Relaxed structures: Sn3Ge3Si2

In Sn3Ge3Si2, one Sn atom in 12 (next to 1 Ge, 1 Si and 2 Sn) was replaced by In or Sb. All runs used one cell of 32 atoms, in which the atoms and the lattice relaxed.

Sn3Ge3Si2 (Pm), relaxed in r2SCAN (our DFT code):
{"group": "Pm", "cell": {"a": 7.31, "b": 4.206, "c": 14.009, "beta": 99.94}, "sites": [["Ge", "1a", 0.1894, 0, 0.5633], ["Ge", "1a", 0.2514, 0, 0.7432], ["Ge", "1b", 0.2052, 0.5, 0.0724], ["Ge", "1b", 0.2571, 0.5, 0.2491], ["Ge", "1b", 0.5079, 0.5, 0.0147], ["Ge", "1b", 0.9276, 0.5, 0.2961], ["Si", "1a", 0.4371, 0, 0.2986], ["Si", "1a", 0.6771, 0, 0.0732], ["Si", "1a", 0.7406, 0, 0.2459], ["Si", "1b", 0.7484, 0.5, 0.754], ["Sn", "1a", 0.0013, 0, 0.0143], ["Sn", "1a", 0.4851, 0, 0.4854], ["Sn", "1a", 0.9382, 0, 0.8111], ["Sn", "1b", 0.0054, 0.5, 0.4901], ["Sn", "1b", 0.4397, 0.5, 0.819], ["Sn", "1b", 0.6886, 0.5, 0.5695]]}

Sn3Ge3Si2 (Pm), relaxed in PBEsol (our DFT code):
{"group": "Pm", "cell": {"a": 7.28, "b": 4.197, "c": 13.977, "beta": 99.91}, "sites": [["Ge", "1a", 0.2053, 0, 0.0724], ["Ge", "1a", 0.257, 0, 0.2495], ["Ge", "1a", 0.5088, 0, 0.015], ["Ge", "1a", 0.9267, 0, 0.2953], ["Ge", "1b", 0.1888, 0.5, 0.5633], ["Ge", "1b", 0.2522, 0.5, 0.7432], ["Si", "1a", 0.7487, 0, 0.7545], ["Si", "1b", 0.4371, 0.5, 0.298], ["Si", "1b", 0.6768, 0.5, 0.0732], ["Si", "1b", 0.7405, 0.5, 0.2459], ["Sn", "1a", 0.0051, 0, 0.4893], ["Sn", "1a", 0.4397, 0, 0.8197], ["Sn", "1a", 0.6882, 0, 0.5699], ["Sn", "1b", 0.0009, 0.5, 0.0145], ["Sn", "1b", 0.4855, 0.5, 0.4848], ["Sn", "1b", 0.9386, 0.5, 0.8115]]}

Sn3Ge3Si2 (Pm), relaxed in LDA (CP2K):
{"group": "Pm", "cell": {"a": 7.191, "b": 4.139, "c": 13.749, "beta": 99.95}, "sites": [["Ge", "1a", 0.1893, 0, 0.5633], ["Ge", "1a", 0.2512, 0, 0.7438], ["Ge", "1b", 0.2044, 0.5, 0.0721], ["Ge", "1b", 0.2569, 0.5, 0.2494], ["Ge", "1b", 0.5075, 0.5, 0.0142], ["Ge", "1b", 0.9282, 0.5, 0.2965], ["Si", "1a", 0.4369, 0, 0.2992], ["Si", "1a", 0.6777, 0, 0.0725], ["Si", "1a", 0.7412, 0, 0.2465], ["Si", "1b", 0.7481, 0.5, 0.7536], ["Sn", "1a", 0.0015, 0, 0.0136], ["Sn", "1a", 0.486, 0, 0.4865], ["Sn", "1a", 0.9379, 0, 0.8112], ["Sn", "1b", 0.0053, 0.5, 0.4906], ["Sn", "1b", 0.4394, 0.5, 0.8187], ["Sn", "1b", 0.6885, 0.5, 0.5682]]}

In substituting for Sn (next to 1 Ge, 1 Si and 2 Sn) in Sn3Ge3Si2 (Pm), 1 in 12, relaxed in r2SCAN (our DFT code):
32
Lattice="0 -8.3382 0 7.3001 -4.1691 0.008 -2.4181 4.1691 13.8908" pbc="T T T"
Sn 3.654 -6.253 2.503
Sn 3.654 -2.085 2.503
Sn -0.003 -4.169 2.616
Sn -0.018 0 2.602
Si 1.244 -6.257 3.416
Si 1.244 -2.081 3.416
Ge 4.856 -8.338 3.562
Ge 4.842 -4.169 3.584
Ge 4.849 -8.338 6.023
Sn 1.248 -6.335 5.951
Sn 1.248 -2.003 5.951
Ge 4.848 -4.169 6.072
Sn 6.035 -6.266 7.084
Sn 2.482 -4.169 7.145
Sn 6.035 -2.072 7.084
In 2.589 -8.338 7.274
Si 2.405 -4.169 9.741
Ge -1.182 -2.084 9.769
Si 2.402 0 9.798
Ge -1.182 2.084 9.769
Ge 3.604 -6.253 10.456
Si 0.063 -4.169 10.477
Ge 3.604 -2.085 10.456
Si 0.063 0 10.493
Ge 3.561 -6.239 12.891
Si 0.11 -4.169 12.867
Ge 3.561 -2.099 12.891
Si 0.105 0 12.874
Sn 4.901 -8.338 13.694
Ge 1.211 -6.254 13.687
Ge 1.211 -2.084 13.687
Sn -2.384 0 13.718

In substituting for Sn (next to 1 Ge, 1 Si and 2 Sn) in Sn3Ge3Si2 (Pm), 1 in 12, relaxed in PBEsol (our DFT code):
32
Lattice="0 -8.3278 0 7.2544 -4.1639 0.0108 -2.3976 4.1639 13.8864" pbc="T T T"
Sn 3.637 -6.24 2.484
Sn 3.637 -2.088 2.484
Sn 0.005 -4.164 2.616
Sn -0.02 0 2.588
Si 1.24 -6.255 3.415
Si 1.24 -2.073 3.415
Ge 4.817 -8.328 3.547
Ge 4.805 -4.164 3.586
Sn 1.25 -6.344 5.946
Sn 1.25 -1.984 5.946
Ge 4.827 -8.328 6.003
Ge 4.815 -4.164 6.07
Sn 5.992 -6.256 7.099
Sn 5.992 -2.071 7.099
Sn 2.45 -4.164 7.154
In 2.59 -8.328 7.305
Si 2.393 -4.164 9.746
Ge -1.166 -2.083 9.774
Si 2.396 0 9.82
Ge -1.166 2.083 9.774
Ge 3.59 -6.24 10.457
Si 0.063 -4.164 10.476
Ge 3.59 -2.088 10.457
Si 0.06 0 10.489
Ge 3.543 -6.226 12.893
Si 0.116 -4.164 12.86
Ge 3.543 -2.102 12.893
Si 0.112 0 12.864
Sn 4.876 -8.328 13.684
Ge 1.196 -6.247 13.676
Ge 1.196 -2.081 13.676
Sn -2.357 0 13.72

In substituting for Sn (next to 1 Ge, 1 Si and 2 Sn) in Sn3Ge3Si2 (Pm), 1 in 12, relaxed in LDA (CP2K):
32
Lattice="0 -8.2104 0 7.1832 -4.1052 0.0068 -2.3814 4.1052 13.6481" pbc="T T T"
Sn 3.596 -6.156 2.463
Sn 3.596 -2.055 2.463
Sn -0.001 -4.105 2.567
Sn -0.016 0 2.551
Si 1.224 -6.162 3.357
Si 1.224 -2.049 3.357
Ge 4.78 -8.21 3.484
Ge 4.766 -4.105 3.511
Ge 4.78 -8.21 5.909
Sn 1.222 -6.232 5.857
Sn 1.222 -1.979 5.857
Ge 4.773 -4.105 5.965
Sn 5.939 -6.168 6.951
Sn 2.441 -4.105 7.004
Sn 5.939 -2.042 6.951
In 2.549 -8.21 7.14
Si 2.366 -4.105 9.561
Ge -1.171 -2.053 9.591
Si 2.363 0 9.633
Ge -1.171 2.053 9.591
Ge 3.546 -6.155 10.275
Si 0.055 -4.105 10.287
Ge 3.546 -2.055 10.275
Si 0.052 0 10.305
Ge 3.508 -6.141 12.673
Si 0.101 -4.105 12.652
Ge 3.508 -2.07 12.673
Si 0.095 0 12.659
Sn 4.817 -8.21 13.46
Ge 1.192 -6.158 13.455
Ge 1.192 -2.052 13.455
Sn -2.35 0 13.491

Sb substituting for Sn (next to 1 Ge, 1 Si and 2 Sn) in Sn3Ge3Si2 (Pm), 1 in 12, relaxed in r2SCAN (our DFT code):
32
Lattice="0 -8.4193 0 7.33 -4.2096 0.0031 -2.4375 4.2096 13.8093" pbc="T T T"
Sn 3.672 -6.311 2.491
Sn 3.672 -2.109 2.491
Sn -0.005 -4.21 2.615
Sn -0.016 0 2.596
Si 1.253 -6.327 3.381
Si 1.253 -2.092 3.381
Ge 4.852 -8.419 3.535
Ge 4.861 -4.21 3.539
Sn 1.2 -6.254 5.94
Sn 1.2 -2.165 5.94
Ge 4.918 -8.419 6.035
Ge 4.891 -4.21 6.026
Sn 6.029 -6.292 7.087
Sn 2.559 -4.21 7.127
Sn 6.029 -2.127 7.087
Sb 2.5 0 7.086
Si 2.399 -4.21 9.699
Si 2.4 0 9.709
Ge -1.173 -2.108 9.753
Ge -1.173 2.108 9.753
Ge 3.613 -6.307 10.355
Si 0.078 -4.21 10.425
Ge 3.613 -2.113 10.355
Si 0.067 0 10.417
Ge 3.558 -6.32 12.803
Si 0.117 -4.21 12.801
Ge 3.558 -2.099 12.803
Si 0.121 0 12.796
Sn 4.924 -8.419 13.6
Ge 1.205 -6.315 13.603
Sn 4.921 -4.21 13.597
Ge 1.205 -2.104 13.603

Sb substituting for Sn (next to 1 Ge, 1 Si and 2 Sn) in Sn3Ge3Si2 (Pm), 1 in 12, relaxed in PBEsol (our DFT code):
32
Lattice="0 -8.3945 0 7.3096 -4.1972 0.0005 -2.4357 4.1972 13.7693" pbc="T T T"
Sn 3.661 -6.293 2.474
Sn 3.661 -2.102 2.474
Sn -0.01 -4.197 2.604
Sn -0.019 0 2.585
Si 1.249 -6.307 3.364
Si 1.249 -2.087 3.364
Ge 4.834 -8.394 3.525
Ge 4.843 -4.197 3.526
Sn 1.192 -6.221 5.917
Sn 1.192 -2.173 5.917
Ge 4.892 -8.394 6.02
Ge 4.891 -4.197 6.006
Sn 6.012 -6.28 7.074
Sn 2.565 -4.197 7.115
Sn 6.012 -2.115 7.074
Sb 2.473 0 7.066
Si 2.387 -4.197 9.678
Ge -1.173 -2.101 9.736
Si 2.387 0 9.68
Ge -1.173 2.101 9.736
Ge 3.599 -6.289 10.316
Ge 3.599 -2.105 10.316
Si 0.072 -4.197 10.395
Si 0.063 0 10.387
Ge 3.544 -6.304 12.763
Si 0.115 -4.197 12.765
Ge 3.544 -2.09 12.763
Si 0.117 0 12.761
Ge 1.195 -6.297 13.559
Sn -2.396 -4.197 13.555
Sn 4.906 -4.197 13.55
Ge 1.195 -2.098 13.559

Sb substituting for Sn (next to 1 Ge, 1 Si and 2 Sn) in Sn3Ge3Si2 (Pm), 1 in 12, relaxed in LDA (CP2K):
32
Lattice="0 -8.2901 0 7.2096 -4.1451 0.0025 -2.3985 4.1451 13.5589" pbc="T T T"
Sn 3.612 -6.213 2.449
Sn 3.612 -2.078 2.449
Sn -0.015 0 2.546
Sn -0.002 -4.145 2.563
Si 1.231 -6.23 3.321
Si 1.231 -2.06 3.321
Ge 4.775 -8.29 3.455
Ge 4.782 -4.145 3.467
Sn 1.176 -6.158 5.844
Sn 1.176 -2.132 5.844
Ge 4.856 -8.29 5.916
Ge 4.809 -4.145 5.917
Sn 5.933 -6.193 6.95
Sn 5.933 -2.097 6.95
Sb 2.465 0 6.949
Sn 2.508 -4.145 6.98
Si 2.36 -4.145 9.514
Si 2.362 0 9.542
Ge -1.16 -2.077 9.571
Ge -1.16 2.077 9.571
Ge 3.555 -6.208 10.166
Si 0.07 -4.145 10.23
Ge 3.555 -2.082 10.166
Si 0.056 0 10.223
Ge 3.503 -6.223 12.578
Si 0.107 -4.145 12.58
Ge 3.503 -2.067 12.578
Si 0.113 0 12.576
Sn 4.838 -8.29 13.362
Ge 1.184 -6.218 13.363
Sn 4.837 -4.145 13.359
Ge 1.184 -2.072 13.363
